Relaxed structures: V

Biaxial strain was applied to pure V in the (110) plane. Positive strain is tensile. The atoms and the rest of the lattice relaxed, so that the only stress is the imposed one.

V (Im-3m), +0.5% biaxial strain in the (110) plane, relaxed in PBEsol (VASP):
{"group": "Fmmm", "cell": {"a": 2.974, "b": 4.155, "c": 4.205}, "sites": [["V", "4a", 0, 0, 0]]}

V (Im-3m), +0.5% biaxial strain in the (110) plane, relaxed in r2SCAN (VASP):
{"group": "Fmmm", "cell": {"a": 2.999, "b": 4.189, "c": 4.242}, "sites": [["V", "4a", 0, 0, 0]]}

V (Im-3m), +0.5% biaxial strain in the (110) plane, relaxed in PBE (CP2K):
{"group": "Fmmm", "cell": {"a": 3.011, "b": 4.207, "c": 4.258}, "sites": [["V", "4a", 0, 0, 0]]}

V (Im-3m), +1% biaxial strain in the (110) plane, relaxed in PBEsol (VASP):
{"group": "Fmmm", "cell": {"a": 2.988, "b": 4.126, "c": 4.226}, "sites": [["V", "4a", 0, 0, 0]]}

V (Im-3m), +1% biaxial strain in the (110) plane, relaxed in r2SCAN (VASP):
{"group": "Fmmm", "cell": {"a": 3.014, "b": 4.158, "c": 4.263}, "sites": [["V", "4a", 0, 0, 0]]}

V (Im-3m), +1% biaxial strain in the (110) plane, relaxed in PBE (CP2K):
{"group": "Fmmm", "cell": {"a": 3.026, "b": 4.177, "c": 4.279}, "sites": [["V", "4a", 0, 0, 0]]}

V (Im-3m), +1.5% biaxial strain in the (110) plane, relaxed in PBEsol (VASP):
{"group": "Fmmm", "cell": {"a": 3.003, "b": 4.097, "c": 4.247}, "sites": [["V", "4a", 0, 0, 0]]}

V (Im-3m), +1.5% biaxial strain in the (110) plane, relaxed in r2SCAN (VASP):
{"group": "Fmmm", "cell": {"a": 3.029, "b": 4.125, "c": 4.284}, "sites": [["V", "4a", 0, 0, 0]]}

V (Im-3m), +1.5% biaxial strain in the (110) plane, other dimensions held, relaxed in PBEsol (VASP):
{"group": "Fmmm", "cell": {"a": 3.003, "b": 4.184, "c": 4.247}, "sites": [["V", "4a", 0, 0, 0]]}

V (Im-3m), +1.5% biaxial strain in the (110) plane, other dimensions held, relaxed in r2SCAN (VASP):
{"group": "Fmmm", "cell": {"a": 3.029, "b": 4.221, "c": 4.284}, "sites": [["V", "4a", 0, 0, 0]]}
